Relaxed structures: Mg2PbSnSe4

One point defect at a time was put into Mg2PbSnSe4: Se vacancy (site 2 of 4); Se vacancy (site 3 of 4); Pb-on-Sn antisite. The perfect cell has 32 atoms. Its lattice was held, and the atoms relaxed.

A neutral Se vacancy (site 2 of 4) in Mg2PbSnSe4 (Pmm2), 32-atom cell, relaxed in HSE06:
{"group": "Fmm2", "cell": {"a": 11.801, "b": 16.141, "c": 16.598}, "sites": [["Mg", "8b", 0.25, 0.25, 0.2464], ["Mg", "8c", 0, 0.1256, 0.1269], ["Mg", "8c", 0, 0.1383, 0.6373], ["Mg", "8d", 0.2463, 0, 0.7437], ["Pb", "8b", 0.25, 0.25, 0.0004], ["Pb", "8d", 0.2446, 0, 0.4977], ["Se", "4a", 0, 0, 0.018], ["Se", "4a", 0, 0, 0.2426], ["Se", "4a", 0, 0, 0.7286], ["Se", "8c", 0, 0.2482, 0.246], ["Se", "8c", 0, 0.2495, 0.5159], ["Se", "16e", 0.2477, 0.1257, 0.635], ["Se", "16e", 0.2494, 0.1233, 0.3577], ["Sn", "8c", 0, 0.1041, 0.3814], ["Sn", "8c", 0, 0.1281, 0.8666]]}

A neutral Se vacancy (site 2 of 4) in Mg2PbSnSe4 (Pmm2), 32-atom cell, relaxed in PBEsol:
{"group": "Fmm2", "cell": {"a": 11.702, "b": 16.09, "c": 16.414}, "sites": [["Mg", "8b", 0.25, 0.25, 0.2464], ["Mg", "8c", 0, 0.1254, 0.1271], ["Mg", "8c", 0, 0.1371, 0.6371], ["Mg", "8d", 0.2485, 0, 0.7438], ["Pb", "8b", 0.25, 0.25, 0.4987], ["Pb", "8d", 0.2396, 0, 0.4979], ["Se", "4a", 0, 0, 0.0141], ["Se", "4a", 0, 0, 0.2417], ["Se", "4a", 0, 0, 0.7318], ["Se", "8c", 0, 0.2463, 0.2465], ["Se", "8c", 0, 0.2488, 0.5129], ["Se", "16e", 0.2475, 0.1257, 0.6343], ["Se", "16e", 0.2491, 0.1236, 0.3584], ["Sn", "8c", 0, 0.1065, 0.3831], ["Sn", "8c", 0, 0.1263, 0.8696]]}

A neutral Se vacancy (site 2 of 4) in Mg2PbSnSe4 (Pmm2), 32-atom cell, relaxed in r2SCAN:
{"group": "Fmm2", "cell": {"a": 11.813, "b": 16.14, "c": 16.642}, "sites": [["Mg", "8b", 0.25, 0.25, 0.2464], ["Mg", "8c", 0, 0.1255, 0.1272], ["Mg", "8c", 0, 0.1384, 0.6376], ["Mg", "8d", 0.2456, 0, 0.7433], ["Pb", "8b", 0.25, 0.25, 0.4997], ["Pb", "8d", 0.2448, 0, 0.4976], ["Se", "4a", 0, 0, 0.0185], ["Se", "4a", 0, 0, 0.2427], ["Se", "4a", 0, 0, 0.7283], ["Se", "8c", 0, 0.2482, 0.246], ["Se", "8c", 0, 0.2495, 0.5164], ["Se", "16e", 0.2477, 0.1258, 0.6349], ["Se", "16e", 0.2495, 0.1233, 0.3573], ["Sn", "8c", 0, 0.1033, 0.3821], ["Sn", "8c", 0, 0.1286, 0.8669]]}

A neutral Se vacancy (site 3 of 4) in Mg2PbSnSe4 (Pmm2), 32-atom cell, relaxed in HSE06:
{"group": "Fmm2", "cell": {"a": 11.801, "b": 16.141, "c": 16.598}, "sites": [["Mg", "8b", 0.25, 0.25, 0.2536], ["Mg", "8c", 0, 0.1244, 0.3711], ["Mg", "8c", 0, 0.1372, 0.8621], ["Mg", "8d", 0.2498, 0, 0.2553], ["Pb", "8c", 0, 0.1073, 0.1135], ["Pb", "8c", 0, 0.1278, 0.6293], ["Se", "4a", 0, 0, 0.2625], ["Se", "4a", 0, 0, 0.4858], ["Se", "4a", 0, 0, 0.7736], ["Se", "8c", 0, 0.2455, 0.2574], ["Se", "8c", 0, 0.2491, 0.9836], ["Se", "16e", 0.2467, 0.1262, 0.869], ["Se", "16e", 0.249, 0.1225, 0.1425], ["Sn", "8b", 0.25, 0.25, 0.492], ["Sn", "8d", 0.2455, 0, 0.0061]]}

A neutral Se vacancy (site 3 of 4) in Mg2PbSnSe4 (Pmm2), 32-atom cell, relaxed in PBEsol:
{"group": "Fmm2", "cell": {"a": 11.702, "b": 16.09, "c": 16.414}, "sites": [["Mg", "8b", 0.25, 0.25, 0.2539], ["Mg", "8c", 0, 0.1245, 0.3713], ["Mg", "8c", 0, 0.1366, 0.8632], ["Mg", "8d", 0.249, 0, 0.2558], ["Pb", "8c", 0, 0.1074, 0.1114], ["Pb", "8c", 0, 0.1262, 0.6286], ["Se", "4a", 0, 0, 0.2613], ["Se", "4a", 0, 0, 0.4861], ["Se", "4a", 0, 0, 0.7717], ["Se", "8c", 0, 0.2447, 0.2564], ["Se", "8c", 0, 0.2494, 0.9857], ["Se", "16e", 0.2467, 0.1257, 0.8697], ["Se", "16e", 0.2486, 0.1239, 0.141], ["Sn", "8b", 0.25, 0.25, 0.4977], ["Sn", "8d", 0.2434, 0, 0.0031]]}

A neutral Se vacancy (site 3 of 4) in Mg2PbSnSe4 (Pmm2), 32-atom cell, relaxed in r2SCAN:
{"group": "Fmm2", "cell": {"a": 11.813, "b": 16.14, "c": 16.642}, "sites": [["Mg", "8b", 0.25, 0.25, 0.2534], ["Mg", "8c", 0, 0.1242, 0.371], ["Mg", "8c", 0, 0.1373, 0.8615], ["Mg", "8d", 0.25, 0, 0.2558], ["Pb", "8c", 0, 0.1072, 0.113], ["Pb", "8c", 0, 0.128, 0.6284], ["Se", "4a", 0, 0, 0.2628], ["Se", "4a", 0, 0, 0.486], ["Se", "4a", 0, 0, 0.7738], ["Se", "8c", 0, 0.2452, 0.2572], ["Se", "8c", 0, 0.2488, 0.9831], ["Se", "16e", 0.2466, 0.1264, 0.8691], ["Se", "16e", 0.2491, 0.1223, 0.1431], ["Sn", "8b", 0.25, 0.25, 0.4916], ["Sn", "8d", 0.2445, 0, 0.007]]}

A neutral Pb-on-Sn antisite in Mg2PbSnSe4 (Pmm2), 32-atom cell, relaxed in HSE06:
{"group": "Fmm2", "cell": {"a": 11.801, "b": 16.141, "c": 16.598}, "sites": [["Mg", "4a", 0, 0, 0.0016], ["Mg", "4a", 0, 0, 0.5024], ["Mg", "8c", 0, 0.2494, 0.0021], ["Mg", "16e", 0.2488, 0.1249, 0.1216], ["Pb", "4a", 0, 0, 0.2491], ["Pb", "16e", 0.2494, 0.1253, 0.8776], ["Se", "8b", 0.25, 0.25, 0.0115], ["Se", "8b", 0.25, 0.25, 0.2327], ["Se", "8c", 0, 0.1247, 0.3939], ["Se", "8c", 0, 0.1249, 0.8918], ["Se", "8c", 0, 0.1251, 0.618], ["Se", "8c", 0, 0.1267, 0.116], ["Se", "8d", 0.2476, 0, 0.7329], ["Se", "8d", 0.2495, 0, 0.0118], ["Sn", "4a", 0, 0, 0.7448], ["Sn", "8c", 0, 0.2493, 0.742]]}

A neutral Pb-on-Sn antisite in Mg2PbSnSe4 (Pmm2), 32-atom cell, relaxed in PBEsol:
{"group": "Fmm2", "cell": {"a": 11.702, "b": 16.09, "c": 16.414}, "sites": [["Mg", "4a", 0, 0, 0.0026], ["Mg", "4a", 0, 0, 0.5036], ["Mg", "8c", 0, 0.2497, 0.0032], ["Mg", "16e", 0.2495, 0.125, 0.1212], ["Pb", "4a", 0, 0, 0.2495], ["Pb", "16e", 0.2497, 0.1252, 0.8761], ["Se", "8b", 0.25, 0.25, 0.0108], ["Se", "8b", 0.25, 0.25, 0.2339], ["Se", "8c", 0, 0.1251, 0.8896], ["Se", "8c", 0, 0.1252, 0.6182], ["Se", "8c", 0, 0.1254, 0.3921], ["Se", "8c", 0, 0.1263, 0.116], ["Se", "8d", 0.2473, 0, 0.7336], ["Se", "8d", 0.2498, 0, 0.011], ["Sn", "4a", 0, 0, 0.7471], ["Sn", "8c", 0, 0.2496, 0.7457]]}

A neutral Pb-on-Sn antisite in Mg2PbSnSe4 (Pmm2), 32-atom cell, relaxed in r2SCAN:
{"group": "Fmm2", "cell": {"a": 11.813, "b": 16.14, "c": 16.642}, "sites": [["Mg", "4a", 0, 0, 0.0018], ["Mg", "4a", 0, 0, 0.5027], ["Mg", "8c", 0, 0.2494, 0.0023], ["Mg", "16e", 0.2486, 0.1249, 0.1213], ["Pb", "4a", 0, 0, 0.25], ["Pb", "16e", 0.2493, 0.1254, 0.8771], ["Se", "8b", 0.25, 0.25, 0.0114], ["Se", "8b", 0.25, 0.25, 0.2323], ["Se", "8c", 0, 0.1246, 0.3945], ["Se", "8c", 0, 0.1248, 0.8924], ["Se", "8c", 0, 0.1251, 0.6183], ["Se", "8c", 0, 0.1268, 0.1162], ["Se", "8d", 0.2476, 0, 0.7326], ["Se", "8d", 0.2495, 0, 0.0117], ["Sn", "4a", 0, 0, 0.7451], ["Sn", "8c", 0, 0.2493, 0.7419]]}
